Relaxed structures: Mn2Zr3S8

In Mn2Zr3S8, a fraction x of the Zr atoms was replaced by Hf. Every composition used one cell of 13 atoms with 3 of these sites, and the atoms and the lattice relaxed.

Mn2Zr3S8 (C2/m), spin-polarized, relaxed in PBEsol (GPAW):
{"group": "C2/m", "cell": {"a": 11.605, "b": 7.153, "c": 6.308, "beta": 94.06}, "sites": [["Mn", "4i", 0.226, 0.5, 0.0458], ["S", "4i", 0.1219, 0.5, 0.3527], ["S", "4i", 0.1261, 0, 0.3444], ["S", "8j", 0.1325, 0.2432, 0.8473], ["Zr", "2a", 0, 0, 0], ["Zr", "4h", 0, 0.2529, 0.5]]}

Mn2Zr3S8 (C2/m), spin-polarized, relaxed in r2SCAN (VASP):
{"group": "C2/m", "cell": {"a": 11.985, "b": 7.335, "c": 6.457, "beta": 95.63}, "sites": [["Mn", "4i", 0.2182, 0.5, 0.0601], ["S", "4i", 0.1186, 0, 0.3484], ["S", "4i", 0.1195, 0.5, 0.3694], ["S", "8j", 0.1279, 0.239, 0.8509], ["Zr", "2a", 0, 0, 0], ["Zr", "4h", 0, 0.2542, 0.5]]}

Mn2Zr3S8 (C2/m), spin-polarized, relaxed in GAM (VASP):
{"group": "C2/m", "cell": {"a": 12.316, "b": 7.416, "c": 6.526, "beta": 97.31}, "sites": [["Mn", "4i", 0.2146, 0.5, 0.0728], ["S", "4i", 0.112, 0, 0.3534], ["S", "4i", 0.1161, 0.5, 0.3791], ["S", "8j", 0.1248, 0.2355, 0.8558], ["Zr", "2a", 0, 0, 0], ["Zr", "4h", 0, 0.2553, 0.5]]}

Mn2HfZr2S8 (C2/m), spin-polarized, relaxed in GAM (VASP):
{"group": "C2/m", "cell": {"a": 12.306, "b": 7.405, "c": 6.503, "beta": 97.18}, "sites": [["Hf", "2a", 0, 0, 0], ["Mn", "4i", 0.2148, 0.5, 0.0732], ["S", "4i", 0.1115, 0, 0.35], ["S", "4i", 0.1174, 0.5, 0.382], ["S", "8j", 0.1236, 0.234, 0.8577], ["Zr", "4h", 0, 0.2552, 0.5]]}

Mn2Hf2ZrS8 (C2), spin-polarized, relaxed in PBEsol (GPAW):
{"group": "C2", "cell": {"a": 11.653, "b": 7.168, "c": 6.309, "beta": 94.41}, "sites": [["Hf", "2a", 0, 0.0003, 0], ["Hf", "2b", 0, 0.2519, 0.5], ["Mn", "4c", 0.2233, 0.5001, 0.0518], ["S", "4c", 0.1226, 0.4983, 0.3613], ["S", "4c", 0.1241, 0.0016, 0.3442], ["S", "4c", 0.1299, 0.2424, 0.847], ["S", "4c", 0.1303, 0.7584, 0.8499], ["Zr", "2b", 0, 0.7463, 0.5]]}

Mn2Hf2ZrS8 (C2), spin-polarized, relaxed in r2SCAN (VASP):
{"group": "C2", "cell": {"a": 11.978, "b": 7.304, "c": 6.412, "beta": 95.57}, "sites": [["Hf", "2a", 0, 0.0013, 0], ["Hf", "2b", 0, 0.2527, 0.5], ["Mn", "4c", 0.2182, 0.5002, 0.0607], ["S", "4c", 0.1176, 0.0023, 0.3467], ["S", "4c", 0.1197, 0.497, 0.3725], ["S", "4c", 0.1259, 0.2386, 0.8493], ["S", "4c", 0.1266, 0.7627, 0.8539], ["Zr", "2b", 0, 0.7443, 0.5]]}

Mn2Hf2ZrS8 (C2), spin-polarized, relaxed in GAM (VASP):
{"group": "C2", "cell": {"a": 12.315, "b": 7.383, "c": 6.483, "beta": 97.38}, "sites": [["Hf", "2a", 0, 0.0014, 0], ["Hf", "2b", 0, 0.2525, 0.5], ["Mn", "4c", 0.2143, 0.4998, 0.0742], ["S", "4c", 0.1111, 0.0028, 0.3522], ["S", "4c", 0.1164, 0.4978, 0.3825], ["S", "4c", 0.1228, 0.2352, 0.8543], ["S", "4c", 0.1238, 0.7664, 0.8593], ["Zr", "2b", 0, 0.7422, 0.5]]}

Mn2Hf3S8 (C2/m), spin-polarized, relaxed in PBEsol (GPAW) (doubtful: two programs disagree under PBEsol):
{"group": "C2/m", "cell": {"a": 11.674, "b": 7.164, "c": 6.304, "beta": 94.7}, "sites": [["Hf", "2a", 0, 0, 0], ["Hf", "4h", 0, 0.2525, 0.5], ["Mn", "4i", 0.2227, 0.5, 0.0546], ["S", "4i", 0.122, 0.5, 0.3636], ["S", "4i", 0.1234, 0, 0.3465], ["S", "8j", 0.1295, 0.2422, 0.8484]]}

Mn2Hf3S8 (C2/m), spin-polarized, relaxed in r2SCAN (VASP) (doubtful: two programs disagree under PBEsol):
{"group": "C2/m", "cell": {"a": 11.987, "b": 7.276, "c": 6.393, "beta": 95.79}, "sites": [["Hf", "2a", 0, 0, 0], ["Hf", "4h", 0, 0.254, 0.5], ["Mn", "4i", 0.2183, 0.5, 0.0626], ["S", "4i", 0.1171, 0, 0.3491], ["S", "4i", 0.1187, 0.5, 0.3732], ["S", "8j", 0.1258, 0.2386, 0.8508]]}

Mn2Hf3S8 (C2/m), spin-polarized, relaxed in GAM (VASP):
{"group": "C2/m", "cell": {"a": 12.32, "b": 7.358, "c": 6.464, "beta": 97.55}, "sites": [["Hf", "2a", 0, 0, 0], ["Hf", "4h", 0, 0.255, 0.5], ["Mn", "4i", 0.2142, 0.5, 0.0758], ["S", "4i", 0.1108, 0, 0.3543], ["S", "4i", 0.1155, 0.5, 0.3832], ["S", "8j", 0.123, 0.2348, 0.8558]]}
